Crystal record: RbLi2As (Fm-3m)

RbLi2As was derived from RbNa2As (Fm-3m) by replacing Na by Li.

Structure relaxed by PBEsol in the program Quantum ESPRESSO. Relaxed separately: the hybrid HSE06 (VASP), the machine-learned potential PET-MAD-S 1.6 and r2SCAN (VASP).

Computing times, on virtual CPUs of a shared Intel Xeon server
Method | k-points | One run
PBEsol (Quantum ESPRESSO) | 7×7×7 | 44 s on 1 CPU
r2SCAN (VASP) | 7×7×7 | not given
r2SCANh (VASP) | 3×3×3 | not given
HSE06 (VASP) | 3×3×3 | not given
PET-MAD-S 1.6 | n/a | under 1 s on 1 CPU
One run is the wall time to compute the 4-atom cell from scratch, at fixed geometry with those k-points, plus any analysis of its bands, orbitals and charges, which differs between methods. Semilocal runs correct the energies, forces and stresses of r2SCANh (VASP) and HSE06 (VASP) for a coarse k-mesh, and a single run's time leaves them out.

A machine-learned potential finds that this structure, once disturbed, distorts and gains at least 224 meV per atom. The HSE06 k-mesh is coarse, which can put its gap about 0.05 eV off.

data_RbLi2As
_symmetry_space_group_name_H-M 'Fm-3m'
_symmetry_Int_Tables_number 225
_cell_length_a 6.966
_cell_length_b 6.966
_cell_length_c 6.966
_cell_angle_alpha 90
_cell_angle_beta 90
_cell_angle_gamma 90
loop_
_atom_site_label
_atom_site_fract_x
_atom_site_fract_y
_atom_site_fract_z
Li1 0.25 0.25 0.25
As1 0 0 0.5
Rb1 0 0 0

At 0 K, PBEsol finds it unstable against strain.

Band gap (eV): PBEsol gives 1.40, HSE06 gives 2.11, r2SCAN gives 2.02
Formation energy (eV/atom): PBEsol gives −0.388, HSE06 gives −0.432, PET-MAD-S 1.6 gives −0.483, r2SCAN gives −0.495
Volume per atom (Å³): PBEsol gives 21.13, HSE06 gives 21.61, PET-MAD-S 1.6 gives 21.77, r2SCAN gives 21.63
Mean static permittivity: PBEsol gives 25.4
Harmonic-mean electron mass (m_e): PBEsol gives 0.150, HSE06 gives 0.173, r2SCAN gives 0.487
Harmonic-mean hole mass (m_e): PBEsol gives 0.24, HSE06 gives 0.28, r2SCAN gives 0.31
Mean electronic permittivity: PBEsol gives 7.98
Highest TO phonon at Γ (cm⁻¹): PBEsol gives 243, PET-MAD-S 1.6 gives 233

In PBEsol the gap is direct; the valence edge is mainly As p; the conduction edge is mainly As s and Li s.